Relaxed structures: MnCo2Sb

In MnCo2Sb, every Co atom was replaced by Ni or Pd. Each began in the structure of MnCo2Sb, and the atoms and the lattice relaxed within its symmetry.

MnCo2Sb (Fm-3m), spin-polarized, relaxed in PBE (VASP):
{"group": "Fm-3m", "cell": {"a": 6.017}, "sites": [["Co", "8c", 0.25, 0.25, 0.25], ["Mn", "4a", 0, 0, 0], ["Sb", "4b", 0, 0, 0.5]]}

MnCo2Sb (Fm-3m), spin-polarized, relaxed in rSCAN (VASP):
{"group": "Fm-3m", "cell": {"a": 5.966}, "sites": [["Co", "8c", 0.25, 0.25, 0.25], ["Mn", "4a", 0, 0, 0], ["Sb", "4b", 0, 0, 0.5]]}

MnNi2Sb (Fm-3m), spin-polarized, relaxed in PBE (VASP):
{"group": "Fm-3m", "cell": {"a": 6.063}, "sites": [["Mn", "4a", 0, 0, 0], ["Ni", "8c", 0.25, 0.25, 0.25], ["Sb", "4b", 0, 0, 0.5]]}

MnNi2Sb (Fm-3m), spin-polarized, relaxed in rSCAN (VASP):
{"group": "Fm-3m", "cell": {"a": 6.02}, "sites": [["Mn", "4a", 0, 0, 0], ["Ni", "8c", 0.25, 0.25, 0.25], ["Sb", "4b", 0, 0, 0.5]]}

MnPd2Sb (Fm-3m), spin-polarized, unstable to distortion according to a learned potential, relaxed in PBE (VASP):
{"group": "Fm-3m", "cell": {"a": 6.472}, "sites": [["Mn", "4a", 0, 0, 0], ["Pd", "8c", 0.25, 0.25, 0.25], ["Sb", "4b", 0, 0, 0.5]]}

MnPd2Sb (Fm-3m), spin-polarized, unstable to distortion according to a learned potential, relaxed in rSCAN (VASP):
{"group": "Fm-3m", "cell": {"a": 6.435}, "sites": [["Mn", "4a", 0, 0, 0], ["Pd", "8c", 0.25, 0.25, 0.25], ["Sb", "4b", 0, 0, 0.5]]}

MnPd2Sb (Fm-3m), held on the lattice of MnCo2Sb, spin-polarized, relaxed in PBE (VASP):
{"group": "Fm-3m", "cell": {"a": 6.017}, "sites": [["Mn", "4a", 0, 0, 0], ["Pd", "8c", 0.25, 0.25, 0.25], ["Sb", "4b", 0, 0, 0.5]]}

MnPd2Sb (Fm-3m), held on the lattice of MnCo2Sb, spin-polarized, relaxed in rSCAN (VASP):
{"group": "Fm-3m", "cell": {"a": 5.966}, "sites": [["Mn", "4a", 0, 0, 0], ["Pd", "8c", 0.25, 0.25, 0.25], ["Sb", "4b", 0, 0, 0.5]]}
